Triclinic In2SiO5 from first principles

The starting structure is that of Al2SiO5 (P-1), with Al replaced by In.

Method
r2SCAN: meta-GGA DFT (our DFT code), gave the structure
PBEsol: plane-wave DFT (our DFT code), relaxed for itself
SevenNet-0: machine-learned potential, relaxed for itself

Computing times, on virtual CPUs of a shared AMD EPYC server
Method | k-points | One run
r2SCAN (our DFT code) | 3×3×3 | 2.2 min on 1 CPU
r2SCAN (VASP) | 3×3×3 | not given
PBEsol (our DFT code) | 3×3×3 | 89 s on 1 CPU
r2SCAN+rVV10 (our DFT code) | 3×3×3 | 32 s on 2 CPUs
DD-PBE0 (our DFT code) | 2×2×2 | 72 s on 2 CPUs
HSE06 (our DFT code) | 2×2×2 | 67 s on 2 CPUs
HSE06 (VASP) | 2×2×2 | not given
SevenNet-0 | n/a | under 1 s on 1 CPU
One run is the wall time to compute the 32-atom cell from scratch, at fixed geometry with those k-points, plus any analysis of its bands, orbitals and charges, which differs between methods. One run of DD-PBE0 (our DFT code) leaves out the run for its permittivity. Semilocal runs correct the energies, forces and stresses of HSE06 (our DFT code) and HSE06 (VASP) for a coarse k-mesh, and a single run's time leaves them out.

Properties
Method | Formation energy (eV/atom) | Bulk modulus (GPa) | Shear modulus (GPa)
r2SCAN | −2.275 | n/a | n/a
PBEsol | −2.077 | 123 | 61
SevenNet-0 | −2.051 | 116 | 53

Stability
At 0 K, PBEsol finds no imaginary vibration at the zone centre.

Structure
Triclinic, P-1 (No. 2), with a = 6.292 Å, b = 7.685 Å, c = 8.609 Å, α = 105.6°, β = 90.8°, γ = 101.1°
O 2i (0.760, 0.477, 0.216), 2i (0.224, 0.474, 0.278), 2i (0.496, 0.699, 0.047), 2i (0.401, 0.284, 0.436), 2i (0.640, 0.133, 0.626), 2i (0.669, 0.114, 0.132), 2i (0.126, 0.108, 0.171), 2i (0.196, 0.137, 0.701), 2i (0.031, 0.728, 0.554), 2i (0.073, 0.712, 0.050)
Si 2i (0.177, 0.281, 0.335), 2i (0.718, 0.294, 0.059)
In 2i (0.188, 0.132, 0.944), 2i (0.633, 0.101, 0.372), 2i (0.046, 0.697, 0.298), 2i (0.532, 0.644, 0.294)

In has 6 O at 2.05 to 2.42 Å; Si has 4 O at 1.63 to 1.66 Å.